Computed properties of Pt3TeSSe4 (Cm)

Pt3TeSSe4 was built from Pt3S2Se4 (C2/m; itself made from PtSe2 by substitution) by replacing 50% of the S by Te in an ordered pattern.

Method
Structure relaxed by PBE+D3(BJ) in the program VASP.

Computing times, on virtual CPUs of a shared server
Method | k-points | One run
PBE+D3(BJ) (VASP) | 6×6×7 | 4.6 min on 1 CPU
r2SCAN+rVV10 (VASP) | 6×6×7 | 4.1 min on 4 CPUs
One run is the wall time to compute the 9-atom cell from scratch, at fixed geometry with those k-points, plus any analysis of its bands, orbitals and charges, which differs between methods.

The density of states is a broadened average over interpolated bands, and can be 20% or more from the value at the Fermi level itself. The formation energy's elemental references include the S8 molecule.

Structure
Monoclinic, Cm (No. 8), with a = 6.565 Å, b = 11.373 Å, c = 4.865 Å, β = 90.7°
Te 2a (0.668, 0, 0.711)
S 2a (0.342, 0, 0.241)
Se 4b (0.333, 0.3356, 0.270), 4b (0.162, 0.1690, 0.745)
Pt 2a (0.009, 0, 0.007), 4b (0.496, 0.1660, 0.006)

Properties
Method | Formation energy (eV/atom) | Volume per atom (Å³) | Density of states within 0.4 eV of E_F (states/eV per atom)
PBE+D3(BJ) | −0.380 | 20.18 | 0.28

It has no band gap in PBE+D3(BJ), and the states at the Fermi level are mainly Pt d and Se p.

Stability
Its PBE+D3(BJ) energy of mixing from Pt3S2Se4 and Pt3Te2Se4 in the C2/m structure is +4 meV/atom.